Relaxed structures: TiHfCN

In TiHfCN, one Hf atom in 7 was replaced by Zr, Ta or Pb. All runs used one cell of 28 atoms, in which the atoms and the lattice relaxed.

Zr substituting for Hf in TiHfCN (R3m), 1 in 7, relaxed in r2SCAN (VASP):
{"group": "R3", "cell": {"a": 8.327, "c": 15.386}, "sites": [["C", "3a", 0, 0, 0.3175], ["C", "9b", 0.0481, 0.2401, 0.9838], ["C", "9b", 0.1429, 0.7141, 0.3178], ["Hf", "9b", 0.0475, 0.238, 0.7376], ["Hf", "9b", 0.1428, 0.714, 0.071], ["N", "3a", 0, 0, 0.8238], ["N", "9b", 0.0472, 0.2378, 0.4903], ["N", "9b", 0.14, 0.715, 0.8247], ["Ti", "3a", 0, 0, 0.5732], ["Ti", "9b", 0.0473, 0.2383, 0.2399], ["Ti", "9b", 0.142, 0.7137, 0.5732], ["Zr", "3a", 0, 0, 0.071]]}

Zr substituting for Hf in TiHfCN (R3m), 1 in 7, relaxed in PBEsol (VASP):
{"group": "R3", "cell": {"a": 8.272, "c": 15.272}, "sites": [["C", "3a", 0, 0, 0.1115], ["C", "9b", 0.0474, 0.8095, 0.7779], ["C", "9b", 0.1416, 0.4269, 0.1119], ["Hf", "9b", 0.0473, 0.8094, 0.024], ["Hf", "9b", 0.1429, 0.4287, 0.3574], ["N", "3a", 0, 0, 0.6041], ["N", "9b", 0.0482, 0.807, 0.27], ["N", "9b", 0.1428, 0.4288, 0.6042], ["Ti", "3a", 0, 0, 0.8558], ["Ti", "9b", 0.0473, 0.809, 0.5225], ["Ti", "9b", 0.1426, 0.4284, 0.8559], ["Zr", "3a", 0, 0, 0.3573]]}

Ta substituting for Hf in TiHfCN (R3m), 1 in 7, relaxed in r2SCAN (VASP):
{"group": "R3", "cell": {"a": 8.298, "c": 15.327}, "sites": [["C", "3a", 0, 0, 0.1107], ["C", "9b", 0.0476, 0.8095, 0.7774], ["C", "9b", 0.1452, 0.4314, 0.1103], ["Hf", "9b", 0.0479, 0.8087, 0.0236], ["Hf", "9b", 0.143, 0.4278, 0.3573], ["N", "3a", 0, 0, 0.6048], ["N", "9b", 0.0467, 0.8122, 0.2721], ["N", "9b", 0.1426, 0.4287, 0.6046], ["Ta", "3a", 0, 0, 0.3633], ["Ti", "3a", 0, 0, 0.8549], ["Ti", "9b", 0.0482, 0.8097, 0.5217], ["Ti", "9b", 0.1411, 0.4301, 0.8551]]}

Ta substituting for Hf in TiHfCN (R3m), 1 in 7, relaxed in PBEsol (VASP):
{"group": "R3", "cell": {"a": 8.244, "c": 15.213}, "sites": [["C", "3a", 0, 0, 0.8889], ["C", "9b", 0.047, 0.235, 0.556], ["C", "9b", 0.1428, 0.7144, 0.8888], ["Hf", "9b", 0.0484, 0.2388, 0.3096], ["Hf", "9b", 0.1422, 0.7146, 0.6432], ["N", "3a", 0, 0, 0.3959], ["N", "9b", 0.0474, 0.2381, 0.0627], ["N", "9b", 0.1458, 0.7132, 0.3952], ["Ta", "3a", 0, 0, 0.638], ["Ti", "3a", 0, 0, 0.1445], ["Ti", "9b", 0.045, 0.2368, 0.8111], ["Ti", "9b", 0.1428, 0.7145, 0.1444]]}

Pb substituting for Hf in TiHfCN (R3m), 1 in 7, relaxed in r2SCAN (VASP):
{"group": "R3", "cell": {"a": 8.397, "c": 15.552}, "sites": [["C", "3a", 0, 0, 0.888], ["C", "9b", 0.0503, 0.2508, 0.5518], ["C", "9b", 0.143, 0.7135, 0.89], ["Hf", "9b", 0.0478, 0.237, 0.3098], ["Hf", "9b", 0.1432, 0.7122, 0.6423], ["N", "3a", 0, 0, 0.3948], ["N", "9b", 0.0434, 0.236, 0.0608], ["N", "9b", 0.1196, 0.7152, 0.4006], ["Pb", "3a", 0, 0, 0.6408], ["Ti", "3a", 0, 0, 0.1445], ["Ti", "9b", 0.0563, 0.242, 0.8111], ["Ti", "9b", 0.1452, 0.7182, 0.1443]]}

Pb substituting for Hf in TiHfCN (R3m), 1 in 7, relaxed in PBEsol (VASP):
{"group": "R3", "cell": {"a": 8.322, "c": 15.444}, "sites": [["C", "3a", 0, 0, 0.8884], ["C", "9b", 0.0496, 0.2493, 0.5515], ["C", "9b", 0.1426, 0.7131, 0.8897], ["Hf", "9b", 0.0473, 0.2369, 0.3101], ["Hf", "9b", 0.1435, 0.7131, 0.6427], ["N", "3a", 0, 0, 0.3955], ["N", "9b", 0.0448, 0.2363, 0.0618], ["N", "9b", 0.1266, 0.7143, 0.4011], ["Pb", "3a", 0, 0, 0.638], ["Ti", "3a", 0, 0, 0.1444], ["Ti", "9b", 0.0566, 0.2406, 0.8109], ["Ti", "9b", 0.1463, 0.7205, 0.1435]]}
